Crystal record: Mg2ScWS3O3 (P1)

This crystal was derived from Mg2ScWO6 (P1) by replacing 50% of the O by S in an ordered pattern.

How was it computed?
Structure relaxed by r2SCAN in our DFT code. Relaxed separately: PBEsol (our DFT code) and the machine-learned potential PET-OMAD-S.

Computing times, on virtual CPUs of a shared AMD EPYC server
Method | k-points | One run
r2SCAN (our DFT code) | 7×7×7 | 3.9 min on 1 CPU
PBEsol (our DFT code) | 7×7×7 | 1.9 min on 1 CPU
SCAN+rVV10 (VASP) | 7×7×7 | not given
r2SCAN+D3(BJ)-ATM (our DFT code) | 7×7×7 | 2.3 min on 1 CPU
HISS (our DFT code) | 7×7×7 | 1.9 min on 8 CPUs
HSE06 (our DFT code) | 7×7×7 | 2.4 min on 8 CPUs
PET-OMAD-S | n/a | under 1 s on 1 CPU
One run is the wall time to compute the 10-atom cell from scratch, at fixed geometry with those k-points, plus any analysis of its bands, orbitals and charges, which differs between methods.

The formation energy's elemental references include the S8 molecule. The density of states is a broadened average over interpolated bands, and can be 20% or more from the value at the Fermi level itself.

Where are the atoms?
The crystal is triclinic (P1). Its primitive cell in fractional coordinates:
a, b, c = 5.676, 6.208, 6.38 Å; α, β, γ = 60.82°, 60.7°, 57.81°
S 0.0525 0.6622 0.8498
S 0.7279 0.3735 0.7951
S 0.8798 0.1886 0.3334
O 0.1721 0.6139 0.3318
O 0.4146 0.9639 0.8112
O 0.5861 0.9116 0.3314
Mg 0.0191 0.9435 0.045
Mg 0.4592 0.6099 0.4434
Sc 0.3141 0.3061 0.2109
W 0.7484 0.8007 0.6178

What does the calculation predict?
Formation energy (eV/atom): r2SCAN gives −1.993, PBEsol gives −1.830
Volume per atom (Å³): r2SCAN gives 15.79, PBEsol gives 15.57, PET-OMAD-S gives 15.54
Bulk modulus (GPa): PBEsol gives 95, PET-OMAD-S gives 94
Density of states within 0.4 eV of E_F (states/eV per atom): r2SCAN gives 0.24, PBEsol gives 0.28
Shear modulus (GPa): PBEsol gives 36, PET-OMAD-S gives 38
Debye temperature from elasticity (K): PBEsol gives 378, PET-OMAD-S gives 386

It has no band gap in r2SCAN. It has none in HISS or HSE06 either.

What is known of its stability?
At 0 K, r2SCAN finds no imaginary vibration at the zone centre. Its r2SCAN energy of mixing from Mg2ScWO6 and Mg2ScWS6 in the R3 structure is +83 meV/atom.